Computed properties of TiWTaAl (F-43m)

This crystal was modelled from TiWMoAl (F-43m; itself made from Ti2MoAl by substitution) by replacing Mo by Ta.

We optimised the atoms and lattice with plane-wave PBEsol, keeping the symmetry. For comparison we relaxed it with the machine-learned potential PET-OMAD-S.

Computing times, on virtual CPUs of a shared Intel Xeon (Granite Rapids) server
Method | k-points | One run
PBEsol | 10×10×10 | 22 s on 1 CPU
r2SCAN | 10×10×10 | 29 s on 1 CPU
PET-OMAD-S | n/a | under 1 s on 1 CPU
One run is the wall time to compute the 4-atom cell from scratch, at fixed geometry with those k-points, plus any analysis of its bands, orbitals and charges, which differs between methods.

Cubic, F-43m (No. 216), with a = 6.346 Å
Al 4b (0, 0, 1/2)
Ti 4d (1/4, 1/4, 3/4)
Ta 4a (0, 0, 0)
W 4c (1/4, 1/4, 1/4)

Formation energy (eV/atom): PBEsol gives −0.129, PET-OMAD-S gives −0.090
Volume per atom (Å³): PBEsol gives 15.97, PET-OMAD-S gives 15.99
Bulk modulus (GPa): PBEsol gives 189, PET-OMAD-S gives 167
Shear modulus (GPa): PBEsol gives 58, PET-OMAD-S gives 42
Debye temperature from elasticity (K): PBEsol gives 301, PET-OMAD-S gives 257
Highest TO phonon at Γ (cm⁻¹): PBEsol gives 321, PET-OMAD-S gives 319

The force field EAM disagrees on the volume per atom, giving 17.63 Å³.

At 0 K, PBEsol finds no imaginary vibration at the zone centre.